Relaxed structures: C7H7BrN2S

Hydrostatic pressure was applied to C7H7BrN2S. The atoms and the lattice relaxed at each pressure.

C7H7BrN2S (P-1), relaxed in HSE06+D3 (VASP):
{"group": "P-1", "cell": {"a": 5.385, "b": 8.519, "c": 9.714, "alpha": 103.36, "beta": 90.3, "gamma": 95.01}, "sites": [["Br", "2i", 0.2116, 0.9069, 0.6771], ["C", "2i", 0.077, 0.7734, 0.5056], ["C", "2i", 0.0946, 0.4381, 0.7437], ["C", "2i", 0.13, 0.6565, 0.26], ["C", "2i", 0.1505, 0.3169, 0.4964], ["C", "2i", 0.2179, 0.7625, 0.3859], ["C", "2i", 0.2329, 0.4237, 0.6221], ["C", "2i", 0.367, 0.7644, 0.083], ["H", "2i", 0.1169, 0.9145, 0.1852], ["H", "2i", 0.1616, 0.522, 0.8407], ["H", "2i", 0.2578, 0.3056, 0.4013], ["H", "2i", 0.327, 0.0019, 0.0847], ["H", "2i", 0.337, 0.5292, 0.0967], ["H", "2i", 0.3962, 0.8328, 0.3896], ["H", "2i", 0.4083, 0.4973, 0.6261], ["N", "2i", 0.267, 0.9042, 0.1231], ["N", "2i", 0.2782, 0.6409, 0.1387], ["S", "2i", 0.3995, 0.2585, 0.034]]}

C7H7BrN2S (P-1), relaxed in rVV10 (our DFT code):
{"group": "P-1", "cell": {"a": 5.258, "b": 8.536, "c": 9.579, "alpha": 102.69, "beta": 91.59, "gamma": 94.59}, "sites": [["Br", "2i", 0.2238, 0.9141, 0.684], ["C", "2i", 0.0741, 0.7761, 0.5095], ["C", "2i", 0.1066, 0.4428, 0.7397], ["C", "2i", 0.1205, 0.6548, 0.261], ["C", "2i", 0.1569, 0.3162, 0.4892], ["C", "2i", 0.2136, 0.7647, 0.3871], ["C", "2i", 0.2439, 0.4268, 0.6152], ["C", "2i", 0.3633, 0.7634, 0.0812], ["H", "2i", 0.0996, 0.913, 0.1777], ["H", "2i", 0.1773, 0.5296, 0.8367], ["H", "2i", 0.2632, 0.3033, 0.3918], ["H", "2i", 0.3216, 0.0029, 0.0807], ["H", "2i", 0.3259, 0.5253, 0.0939], ["H", "2i", 0.3945, 0.8369, 0.3891], ["H", "2i", 0.4223, 0.5017, 0.6174], ["N", "2i", 0.2584, 0.9036, 0.1187], ["N", "2i", 0.2678, 0.6384, 0.1366], ["S", "2i", 0.3882, 0.2579, 0.0322]]}

C7H7BrN2S (P-1), relaxed in r2SCAN+D3(BJ) (our DFT code):
{"group": "P-1", "cell": {"a": 5.301, "b": 8.525, "c": 9.533, "alpha": 102.67, "beta": 91.4, "gamma": 94.67}, "sites": [["Br", "2i", 0.2137, 0.9103, 0.682], ["C", "2i", 0.0736, 0.7734, 0.508], ["C", "2i", 0.1, 0.4428, 0.7426], ["C", "2i", 0.1253, 0.6539, 0.26], ["C", "2i", 0.1551, 0.3184, 0.4925], ["C", "2i", 0.2149, 0.7623, 0.3868], ["C", "2i", 0.2385, 0.4275, 0.6192], ["C", "2i", 0.3683, 0.7628, 0.0823], ["H", "2i", 0.1104, 0.9108, 0.1803], ["H", "2i", 0.1677, 0.5282, 0.8403], ["H", "2i", 0.2619, 0.3061, 0.396], ["H", "2i", 0.3281, 0.0007, 0.0832], ["H", "2i", 0.3309, 0.5264, 0.0943], ["H", "2i", 0.3938, 0.8339, 0.3898], ["H", "2i", 0.4149, 0.5019, 0.6225], ["N", "2i", 0.266, 0.9022, 0.121], ["N", "2i", 0.2733, 0.6383, 0.1369], ["S", "2i", 0.3887, 0.2584, 0.0316]]}

C7H7BrN2S (P-1), relaxed in optPBE-vdW (VASP):
{"group": "P-1", "cell": {"a": 5.371, "b": 8.652, "c": 9.683, "alpha": 102.93, "beta": 90.64, "gamma": 95.01}, "sites": [["Br", "2i", 0.2134, 0.9081, 0.6813], ["C", "2i", 0.0744, 0.7727, 0.5071], ["C", "2i", 0.0959, 0.4412, 0.742], ["C", "2i", 0.1287, 0.655, 0.2606], ["C", "2i", 0.1537, 0.3185, 0.4934], ["C", "2i", 0.2167, 0.7623, 0.3867], ["C", "2i", 0.2355, 0.4266, 0.6194], ["C", "2i", 0.3706, 0.7631, 0.0817], ["H", "2i", 0.1132, 0.9104, 0.1813], ["H", "2i", 0.1621, 0.5257, 0.8392], ["H", "2i", 0.2617, 0.3068, 0.3975], ["H", "2i", 0.3274, 0.999, 0.0825], ["H", "2i", 0.3339, 0.5283, 0.0949], ["H", "2i", 0.3953, 0.8333, 0.39], ["H", "2i", 0.4116, 0.5005, 0.6229], ["N", "2i", 0.2671, 0.9014, 0.1207], ["N", "2i", 0.2775, 0.6397, 0.1378], ["S", "2i", 0.3891, 0.258, 0.0333]]}

C7H7BrN2S (P-1), at 1 GPa, relaxed in HSE06+D3 (VASP):
{"group": "P-1", "cell": {"a": 5.218, "b": 8.443, "c": 9.311, "alpha": 102.11, "beta": 92.04, "gamma": 94.41}, "sites": [["Br", "2i", 0.2189, 0.9158, 0.6867], ["C", "2i", 0.0728, 0.778, 0.5125], ["C", "2i", 0.1053, 0.443, 0.7396], ["C", "2i", 0.1214, 0.6542, 0.2609], ["C", "2i", 0.1583, 0.314, 0.4864], ["C", "2i", 0.2132, 0.7649, 0.3884], ["C", "2i", 0.2436, 0.4257, 0.6136], ["C", "2i", 0.3626, 0.7616, 0.0777], ["H", "2i", 0.0936, 0.9074, 0.1705], ["H", "2i", 0.1742, 0.5313, 0.8375], ["H", "2i", 0.2653, 0.3001, 0.3878], ["H", "2i", 0.3165, 0.0007, 0.0757], ["H", "2i", 0.3304, 0.5246, 0.095], ["H", "2i", 0.3942, 0.837, 0.3902], ["H", "2i", 0.4214, 0.501, 0.6159], ["N", "2i", 0.2525, 0.8998, 0.1117], ["N", "2i", 0.2694, 0.637, 0.1354], ["S", "2i", 0.387, 0.2582, 0.0332]]}

C7H7BrN2S (P-1), at 1 GPa, relaxed in rVV10 (our DFT code):
{"group": "P-1", "cell": {"a": 5.076, "b": 8.474, "c": 9.371, "alpha": 101.98, "beta": 92.76, "gamma": 93.36}, "sites": [["Br", "2i", 0.2353, 0.9165, 0.6869], ["C", "2i", 0.0724, 0.7792, 0.5117], ["C", "2i", 0.1132, 0.6561, 0.2593], ["C", "2i", 0.1154, 0.4434, 0.7382], ["C", "2i", 0.1614, 0.3143, 0.4837], ["C", "2i", 0.2098, 0.7682, 0.3859], ["C", "2i", 0.2518, 0.4267, 0.6105], ["C", "2i", 0.3602, 0.7629, 0.0761], ["H", "2i", 0.0848, 0.9142, 0.1698], ["H", "2i", 0.1882, 0.5325, 0.8351], ["H", "2i", 0.2658, 0.3011, 0.3835], ["H", "2i", 0.3153, 0.005, 0.0747], ["H", "2i", 0.3202, 0.5237, 0.0905], ["H", "2i", 0.393, 0.8416, 0.386], ["H", "2i", 0.4319, 0.5029, 0.6109], ["N", "2i", 0.2501, 0.9043, 0.1118], ["N", "2i", 0.2604, 0.6381, 0.1322], ["S", "2i", 0.3798, 0.2599, 0.035]]}

C7H7BrN2S (P-1), at 1 GPa, relaxed in r2SCAN+D3(BJ) (our DFT code):
{"group": "P-1", "cell": {"a": 5.169, "b": 8.463, "c": 9.141, "alpha": 101.37, "beta": 93.04, "gamma": 94.44}, "sites": [["Br", "2i", 0.212, 0.9189, 0.692], ["C", "2i", 0.0687, 0.7768, 0.5142], ["C", "2i", 0.104, 0.4481, 0.7403], ["C", "2i", 0.1235, 0.6514, 0.2614], ["C", "2i", 0.1641, 0.3164, 0.4858], ["C", "2i", 0.2132, 0.764, 0.3904], ["C", "2i", 0.2464, 0.4302, 0.6145], ["C", "2i", 0.3702, 0.7601, 0.0777], ["H", "2i", 0.098, 0.9035, 0.1688], ["H", "2i", 0.1706, 0.5374, 0.8393], ["H", "2i", 0.2738, 0.3014, 0.3872], ["H", "2i", 0.3232, 0.9993, 0.075], ["H", "2i", 0.3312, 0.5223, 0.0941], ["H", "2i", 0.3944, 0.8377, 0.3933], ["H", "2i", 0.4256, 0.5061, 0.618], ["N", "2i", 0.2586, 0.8974, 0.1104], ["N", "2i", 0.2742, 0.6351, 0.1358], ["S", "2i", 0.3751, 0.258, 0.0328]]}

C7H7BrN2S (P-1), at 1 GPa, relaxed in optPBE-vdW (VASP):
{"group": "P-1", "cell": {"a": 5.217, "b": 8.569, "c": 9.313, "alpha": 101.69, "beta": 92.37, "gamma": 94.39}, "sites": [["Br", "2i", 0.2174, 0.9177, 0.6898], ["C", "2i", 0.0712, 0.7778, 0.5127], ["C", "2i", 0.1014, 0.4454, 0.7389], ["C", "2i", 0.125, 0.6536, 0.2615], ["C", "2i", 0.1604, 0.3149, 0.4859], ["C", "2i", 0.2146, 0.7655, 0.3891], ["C", "2i", 0.243, 0.4278, 0.6133], ["C", "2i", 0.3692, 0.7605, 0.0764], ["H", "2i", 0.0979, 0.9052, 0.1698], ["H", "2i", 0.1679, 0.5344, 0.8366], ["H", "2i", 0.2695, 0.3005, 0.3874], ["H", "2i", 0.32, 0.9983, 0.0735], ["H", "2i", 0.3315, 0.5243, 0.0941], ["H", "2i", 0.3954, 0.8387, 0.3912], ["H", "2i", 0.4212, 0.5035, 0.6159], ["N", "2i", 0.2568, 0.8976, 0.1098], ["N", "2i", 0.2749, 0.6368, 0.1358], ["S", "2i", 0.3785, 0.2586, 0.0352]]}

C7H7BrN2S (P-1), at 2 GPa, relaxed in HSE06+D3 (VASP):
{"group": "P-1", "cell": {"a": 5.083, "b": 8.371, "c": 9.154, "alpha": 101.56, "beta": 92.96, "gamma": 93.58}, "sites": [["Br", "2i", 0.2284, 0.9187, 0.6896], ["C", "2i", 0.0731, 0.7803, 0.5148], ["C", "2i", 0.1125, 0.4437, 0.7378], ["C", "2i", 0.1159, 0.6548, 0.2601], ["C", "2i", 0.1607, 0.3125, 0.4817], ["C", "2i", 0.2114, 0.7674, 0.3879], ["C", "2i", 0.2496, 0.4256, 0.6095], ["C", "2i", 0.3594, 0.7614, 0.074], ["H", "2i", 0.0843, 0.9096, 0.1665], ["H", "2i", 0.1841, 0.5338, 0.8357], ["H", "2i", 0.266, 0.298, 0.3806], ["H", "2i", 0.3118, 0.0035, 0.072], ["H", "2i", 0.3249, 0.5225, 0.0922], ["H", "2i", 0.3946, 0.8404, 0.3883], ["H", "2i", 0.4293, 0.5019, 0.6104], ["N", "2i", 0.2462, 0.9011, 0.107], ["N", "2i", 0.2634, 0.6365, 0.1324], ["S", "2i", 0.3837, 0.2597, 0.0365]]}

C7H7BrN2S (P-1), at 2 GPa, relaxed in rVV10 (our DFT code):
{"group": "P-1", "cell": {"a": 4.964, "b": 8.45, "c": 9.177, "alpha": 101.39, "beta": 93.67, "gamma": 92.75}, "sites": [["Br", "2i", 0.2361, 0.9203, 0.6902], ["C", "2i", 0.0695, 0.7812, 0.5135], ["C", "2i", 0.1139, 0.6559, 0.2584], ["C", "2i", 0.1148, 0.446, 0.7382], ["C", "2i", 0.1656, 0.314, 0.4813], ["C", "2i", 0.2091, 0.7702, 0.386], ["C", "2i", 0.254, 0.4288, 0.6092], ["C", "2i", 0.3635, 0.7621, 0.0721], ["H", "2i", 0.0833, 0.9133, 0.167], ["H", "2i", 0.1851, 0.5377, 0.8355], ["H", "2i", 0.2712, 0.3006, 0.3795], ["H", "2i", 0.3135, 0.0055, 0.0701], ["H", "2i", 0.3215, 0.5222, 0.0881], ["H", "2i", 0.3932, 0.8454, 0.386], ["H", "2i", 0.4343, 0.5072, 0.6094], ["N", "2i", 0.2491, 0.9033, 0.1064], ["N", "2i", 0.2632, 0.6377, 0.13], ["S", "2i", 0.3718, 0.2613, 0.0397]]}

C7H7BrN2S (P-1), at 2 GPa, relaxed in optPBE-vdW (VASP):
{"group": "P-1", "cell": {"a": 5.055, "b": 8.509, "c": 9.204, "alpha": 101.33, "beta": 93.23, "gamma": 93.19}, "sites": [["Br", "2i", 0.2281, 0.9188, 0.6903], ["C", "2i", 0.0706, 0.7801, 0.5133], ["C", "2i", 0.1088, 0.4449, 0.7384], ["C", "2i", 0.1188, 0.6556, 0.2594], ["C", "2i", 0.1629, 0.3138, 0.4827], ["C", "2i", 0.2116, 0.7688, 0.3869], ["C", "2i", 0.2488, 0.4276, 0.6104], ["C", "2i", 0.3671, 0.7614, 0.0728], ["H", "2i", 0.0892, 0.9096, 0.1662], ["H", "2i", 0.1772, 0.5354, 0.8358], ["H", "2i", 0.2695, 0.3002, 0.3818], ["H", "2i", 0.3166, 0.002, 0.0703], ["H", "2i", 0.3259, 0.5236, 0.0904], ["H", "2i", 0.3941, 0.843, 0.3875], ["H", "2i", 0.4281, 0.5047, 0.6115], ["N", "2i", 0.2519, 0.9005, 0.1058], ["N", "2i", 0.2682, 0.6376, 0.1316], ["S", "2i", 0.3731, 0.2608, 0.0383]]}

C7H7BrN2S (P-1), at 3 GPa, relaxed in HSE06+D3 (VASP):
{"group": "P-1", "cell": {"a": 4.968, "b": 8.339, "c": 9.029, "alpha": 101.05, "beta": 93.84, "gamma": 92.92}, "sites": [["Br", "2i", 0.231, 0.9206, 0.691], ["C", "2i", 0.0708, 0.7818, 0.5156], ["C", "2i", 0.1134, 0.446, 0.7377], ["C", "2i", 0.1154, 0.6549, 0.2593], ["C", "2i", 0.1651, 0.3126, 0.4804], ["C", "2i", 0.2104, 0.7692, 0.3875], ["C", "2i", 0.2531, 0.4276, 0.6088], ["C", "2i", 0.3617, 0.7615, 0.072], ["H", "2i", 0.0827, 0.9107, 0.1657], ["H", "2i", 0.1837, 0.5382, 0.8355], ["H", "2i", 0.2717, 0.2979, 0.3785], ["H", "2i", 0.3116, 0.0052, 0.0701], ["H", "2i", 0.3243, 0.5214, 0.0902], ["H", "2i", 0.3946, 0.844, 0.388], ["H", "2i", 0.4337, 0.5054, 0.6096], ["N", "2i", 0.2463, 0.9018, 0.1049], ["N", "2i", 0.2645, 0.6364, 0.1309], ["S", "2i", 0.3775, 0.2606, 0.0391]]}

C7H7BrN2S (P-1), at 3 GPa, relaxed in rVV10 (our DFT code):
{"group": "P-1", "cell": {"a": 4.903, "b": 8.429, "c": 8.99, "alpha": 100.84, "beta": 94.31, "gamma": 92.57}, "sites": [["Br", "2i", 0.2347, 0.9254, 0.6936], ["C", "2i", 0.0675, 0.7831, 0.5156], ["C", "2i", 0.1142, 0.4479, 0.7378], ["C", "2i", 0.1152, 0.6551, 0.258], ["C", "2i", 0.1692, 0.3127, 0.4787], ["C", "2i", 0.2093, 0.7712, 0.3867], ["C", "2i", 0.256, 0.4294, 0.6076], ["C", "2i", 0.3669, 0.7608, 0.0685], ["H", "2i", 0.082, 0.9107, 0.1627], ["H", "2i", 0.183, 0.5413, 0.8357], ["H", "2i", 0.2768, 0.298, 0.3757], ["H", "2i", 0.3135, 0.0051, 0.0659], ["H", "2i", 0.3235, 0.5205, 0.0868], ["H", "2i", 0.3942, 0.8473, 0.3866], ["H", "2i", 0.4373, 0.5085, 0.6081], ["N", "2i", 0.2488, 0.9014, 0.1011], ["N", "2i", 0.2663, 0.6365, 0.1283], ["S", "2i", 0.3648, 0.2622, 0.0435]]}

C7H7BrN2S (P-1), at 3 GPa, relaxed in optPBE-vdW (VASP):
{"group": "P-1", "cell": {"a": 4.968, "b": 8.474, "c": 9.044, "alpha": 100.83, "beta": 94.05, "gamma": 92.77}, "sites": [["Br", "2i", 0.2284, 0.9233, 0.6926], ["C", "2i", 0.0682, 0.782, 0.5147], ["C", "2i", 0.1088, 0.4474, 0.7381], ["C", "2i", 0.1189, 0.6551, 0.2587], ["C", "2i", 0.1668, 0.3131, 0.4807], ["C", "2i", 0.2112, 0.7701, 0.3871], ["C", "2i", 0.2513, 0.4292, 0.6092], ["C", "2i", 0.3696, 0.7606, 0.0698], ["H", "2i", 0.0872, 0.9092, 0.1629], ["H", "2i", 0.1754, 0.5401, 0.8357], ["H", "2i", 0.2749, 0.2986, 0.3788], ["H", "2i", 0.3167, 0.003, 0.0671], ["H", "2i", 0.3266, 0.5219, 0.0887], ["H", "2i", 0.3946, 0.8458, 0.3876], ["H", "2i", 0.4312, 0.5076, 0.6102], ["N", "2i", 0.2516, 0.9001, 0.1016], ["N", "2i", 0.2699, 0.6368, 0.1299], ["S", "2i", 0.366, 0.2617, 0.0411]]}
